Relaxed structures: Ti3C2Si

In Ti3C2Si, every Si atom was replaced by Al, Cr, Ge or Sn. Each began in the structure of Ti3C2Si, and the atoms and the lattice relaxed within its symmetry.

Ti3C2Sn (P63/mmc), relaxed in PBEsol (VASP):
{"group": "P6_3/mmc", "cell": {"a": 3.116, "c": 18.522}, "sites": [["C", "4f", "1/3", "2/3", 0.0682], ["Sn", "2b", 0, 0, 0.25], ["Ti", "2a", 0, 0, 0], ["Ti", "4f", "1/3", "2/3", 0.6246]]}
